Relaxed structures: Ru4IrNiAl6

One point defect at a time was put into Ru4IrNiAl6: Al vacancy (site 5 of 6); Ru vacancy (site 3 of 4). The perfect cell has 48 atoms. Its lattice was held, and the atoms relaxed.

A neutral Al vacancy (site 5 of 6) in Ru4IrNiAl6 (P4mm), 48-atom cell, relaxed in r2SCAN:
{"group": "I4mm", "cell": {"a": 5.957, "c": 35.293}, "sites": [["Al", "2a", 0, 0, 0.0012], ["Al", "2a", 0, 0, 0.0832], ["Al", "2a", 0, 0, 0.2513], ["Al", "2a", 0, 0, 0.3315], ["Al", "2a", 0, 0, 0.4136], ["Al", "2a", 0, 0, 0.5004], ["Al", "2a", 0, 0, 0.5871], ["Al", "2a", 0, 0, 0.6679], ["Al", "2a", 0, 0, 0.7493], ["Al", "2a", 0, 0, 0.8315], ["Al", "2a", 0, 0, 0.9133], ["Al", "4b", 0, 0.5, 0.0007], ["Al", "4b", 0, 0.5, 0.0846], ["Al", "4b", 0, 0.5, 0.1687], ["Al", "4b", 0, 0.5, 0.2509], ["Al", "4b", 0, 0.5, 0.3316], ["Al", "4b", 0, 0.5, 0.4135], ["Ir", "8c", 0.2495, 0.2495, 0.9572], ["Ni", "8c", 0.2488, 0.2488, 0.7913], ["Ru", "8c", 0.2414, 0.2414, 0.1275], ["Ru", "8c", 0.2463, 0.2463, 0.2104], ["Ru", "8c", 0.2476, 0.2476, 0.5425], ["Ru", "8c", 0.2499, 0.2499, 0.3716]]}

A neutral Al vacancy (site 5 of 6) in Ru4IrNiAl6 (P4mm), 48-atom cell, relaxed in PBEsol:
{"group": "I4mm", "cell": {"a": 5.947, "c": 35.232}, "sites": [["Al", "2a", 0, 0, 0.0013], ["Al", "2a", 0, 0, 0.0835], ["Al", "2a", 0, 0, 0.2512], ["Al", "2a", 0, 0, 0.3313], ["Al", "2a", 0, 0, 0.4137], ["Al", "2a", 0, 0, 0.5004], ["Al", "2a", 0, 0, 0.5871], ["Al", "2a", 0, 0, 0.6679], ["Al", "2a", 0, 0, 0.7492], ["Al", "2a", 0, 0, 0.8313], ["Al", "2a", 0, 0, 0.9134], ["Al", "4b", 0, 0.5, 0.0008], ["Al", "4b", 0, 0.5, 0.0848], ["Al", "4b", 0, 0.5, 0.1686], ["Al", "4b", 0, 0.5, 0.2508], ["Al", "4b", 0, 0.5, 0.3314], ["Al", "4b", 0, 0.5, 0.4135], ["Ir", "8c", 0.2495, 0.2495, 0.9573], ["Ni", "8c", 0.2486, 0.2486, 0.7911], ["Ru", "8c", 0.2417, 0.2417, 0.1276], ["Ru", "8c", 0.2457, 0.2457, 0.21], ["Ru", "8c", 0.2477, 0.2477, 0.5427], ["Ru", "8c", 0.2499, 0.2499, 0.3716]]}

A neutral Ru vacancy (site 3 of 4) in Ru4IrNiAl6 (P4mm), 48-atom cell, relaxed in r2SCAN:
{"group": "I4mm", "cell": {"a": 5.957, "c": 35.293}, "sites": [["Al", "8c", 0.2483, 0.2483, 0.3348], ["Al", "8c", 0.2494, 0.2494, 0.001], ["Al", "8c", 0.2497, 0.2497, 0.7508], ["Al", "8c", 0.2497, 0.2497, 0.4183], ["Al", "8c", 0.2498, 0.2498, 0.0817], ["Al", "8c", 0.2499, 0.2499, 0.6635], ["Ir", "2a", 0, 0, 0.207], ["Ir", "2a", 0, 0, 0.707], ["Ir", "4b", 0, 0.5, 0.207], ["Ni", "2a", 0, 0, 0.0416], ["Ni", "2a", 0, 0, 0.5415], ["Ni", "4b", 0, 0.5, 0.0415], ["Ru", "2a", 0, 0, 0.1217], ["Ru", "2a", 0, 0, 0.2921], ["Ru", "2a", 0, 0, 0.4611], ["Ru", "2a", 0, 0, 0.6216], ["Ru", "2a", 0, 0, 0.7921], ["Ru", "2a", 0, 0, 0.8763], ["Ru", "2a", 0, 0, 0.9614], ["Ru", "4b", 0, 0.5, 0.1216], ["Ru", "4b", 0, 0.5, 0.2927], ["Ru", "4b", 0, 0.5, 0.3765], ["Ru", "4b", 0, 0.5, 0.4607]]}

A neutral Ru vacancy (site 3 of 4) in Ru4IrNiAl6 (P4mm), 48-atom cell, relaxed in PBEsol:
{"group": "I4mm", "cell": {"a": 5.947, "c": 35.232}, "sites": [["Al", "8c", 0.2462, 0.2462, 0.335], ["Al", "8c", 0.2482, 0.2482, 0.418], ["Al", "8c", 0.2489, 0.2489, 0.001], ["Al", "8c", 0.2494, 0.2494, 0.7508], ["Al", "8c", 0.2499, 0.2499, 0.1636], ["Al", "8c", 0.25, 0.25, 0.5815], ["Ir", "2a", 0, 0, 0.207], ["Ir", "2a", 0, 0, 0.7071], ["Ir", "4b", 0, 0.5, 0.2071], ["Ni", "2a", 0, 0, 0.0416], ["Ni", "2a", 0, 0, 0.5415], ["Ni", "4b", 0, 0.5, 0.0414], ["Ru", "2a", 0, 0, 0.1216], ["Ru", "2a", 0, 0, 0.2919], ["Ru", "2a", 0, 0, 0.4613], ["Ru", "2a", 0, 0, 0.6217], ["Ru", "2a", 0, 0, 0.7926], ["Ru", "2a", 0, 0, 0.8762], ["Ru", "2a", 0, 0, 0.9609], ["Ru", "4b", 0, 0.5, 0.1217], ["Ru", "4b", 0, 0.5, 0.2929], ["Ru", "4b", 0, 0.5, 0.3765], ["Ru", "4b", 0, 0.5, 0.4605]]}
